HgZn5S6 (P3m1)

This crystal was built from CdZn5S6 (P3m1; itself made from ZnS by substitution) by replacing Cd by Hg.

How was it computed?
GPAW relaxed the cell in PBE, with GPAW's PBE PAW data sets, plane waves to 550 eV, Gaussian smearing of 0.02 eV. That geometry also served for the hybrid PBE0 (VASP). A copy was also relaxed with the machine-learned potential MACE-MPA-0+D3(BJ).

Computing times, on virtual CPUs of a shared server
Method | k-points | One run
PBE (GPAW) | 7×7×1 | 3 min on 2 CPUs
mBJ (VASP) | 7×7×1 | not given
PBE0 (VASP) | 4×4×1 | not given
MACE-MPA-0+D3(BJ) | n/a | under 1 s on 1 CPU
One run is the wall time to compute the 12-atom cell from scratch, at fixed geometry with those k-points, plus any analysis of its bands, orbitals and charges, which differs between methods.

Spin-orbit coupling is left out of the properties listed below, though the crystal holds Hg. The formation energy's elemental references include the S8 molecule.

Where are the atoms?
The crystal is trigonal (P3m1). Its primitive cell in fractional coordinates:
a, b, c = 3.899, 3.899, 19.316 Å; α, β, γ = 90°, 90°, 120°
S 0.6667 0.3333 0.0349
S 0 0 0.55
S 0 0 0.1962
S 0.6667 0.3333 0.7115
S 0.3333 0.6667 0.389
S 0.3333 0.6667 0.8729
Zn 0.6667 0.3333 0.1569
Zn 0 0 0.6718
Zn 0.6667 0.3333 0.8332
Zn 0.3333 0.6667 0.5105
Zn 0.3333 0.6667 0.9949
Hg 0 0 0.3281

What is known of its stability?
At 0 K, MACE-MPA-0+D3(BJ) finds no imaginary vibration in a supercell of 48 atoms.

What does the calculation predict?
Method | Band gap (eV) | Formation energy (eV/atom) | Volume per atom (Å³) | Bulk modulus (GPa)
PBE | 0.91 | −0.695 | 21.19 | n/a
PBE0 | 2.60 | n/a | n/a | n/a
MACE-MPA-0+D3(BJ) | n/a | −0.741 | 20.45 | 74

In PBE the gap is direct; the valence edge is mainly S p; the conduction edge is mainly S s and Zn s.